Relaxed structures: PdAuSn4

In PdAuSn4, every Sn atom was replaced by Si or Sb. Each began in the structure of PdAuSn4, and the atoms and the lattice relaxed within its symmetry.

PdAuSn4 (P4/mmm), relaxed in PBEsol (VASP):
{"group": "P4/mmm", "cell": {"a": 4.62, "c": 6.621}, "sites": [["Au", "1d", 0.5, 0.5, 0.5], ["Pd", "1a", 0, 0, 0], ["Sn", "4i", 0, 0.5, 0.2416]]}

PdAuSn4 (P4/mmm), relaxed in WC (GPAW):
{"group": "P4/mmm", "cell": {"a": 4.624, "c": 6.626}, "sites": [["Au", "1d", 0.5, 0.5, 0.5], ["Pd", "1a", 0, 0, 0], ["Sn", "4i", 0, 0.5, 0.2413]]}

PdAuSn4 (P4/mmm), relaxed in MS-B86bl (VASP):
{"group": "P4/mmm", "cell": {"a": 4.638, "c": 6.632}, "sites": [["Au", "1d", 0.5, 0.5, 0.5], ["Pd", "1a", 0, 0, 0], ["Sn", "4i", 0, 0.5, 0.2411]]}

PdAuSn4 (P4/mmm), relaxed in LDA (SIESTA):
{"group": "P4/mmm", "cell": {"a": 4.6, "c": 6.607}, "sites": [["Au", "1d", 0.5, 0.5, 0.5], ["Pd", "1a", 0, 0, 0], ["Sn", "4i", 0, 0.5, 0.2409]]}

PdAuSi4 (P4/mmm), relaxed in r2SCAN (VASP):
{"group": "P4/mmm", "cell": {"a": 4.069, "c": 6.187}, "sites": [["Au", "1d", 0.5, 0.5, 0.5], ["Pd", "1a", 0, 0, 0], ["Si", "4i", 0, 0.5, 0.2384]]}

PdAuSi4 (P4/mmm), relaxed in MS-B86bl (VASP):
{"group": "P4/mmm", "cell": {"a": 4.117, "c": 6.021}, "sites": [["Au", "1d", 0.5, 0.5, 0.5], ["Pd", "1a", 0, 0, 0], ["Si", "4i", 0, 0.5, 0.2393]]}

PdAuSb4 (P4/mmm), relaxed in WC (GPAW):
{"group": "P4/mmm", "cell": {"a": 4.708, "c": 6.675}, "sites": [["Au", "1d", 0.5, 0.5, 0.5], ["Pd", "1a", 0, 0, 0], ["Sb", "4i", 0, 0.5, 0.2407]]}

PdAuSb4 (P4/mmm), relaxed in r2SCAN (VASP):
{"group": "P4/mmm", "cell": {"a": 4.749, "c": 6.713}, "sites": [["Au", "1d", 0.5, 0.5, 0.5], ["Pd", "1a", 0, 0, 0], ["Sb", "4i", 0, 0.5, 0.2402]]}

PdAuSb4 (P4/mmm), relaxed in MS-B86bl (VASP):
{"group": "P4/mmm", "cell": {"a": 4.718, "c": 6.683}, "sites": [["Au", "1d", 0.5, 0.5, 0.5], ["Pd", "1a", 0, 0, 0], ["Sb", "4i", 0, 0.5, 0.2414]]}

PdAuSb4 (P4/mmm), relaxed in LDA (SIESTA):
{"group": "P4/mmm", "cell": {"a": 4.692, "c": 6.675}, "sites": [["Au", "1d", 0.5, 0.5, 0.5], ["Pd", "1a", 0, 0, 0], ["Sb", "4i", 0, 0.5, 0.2406]]}
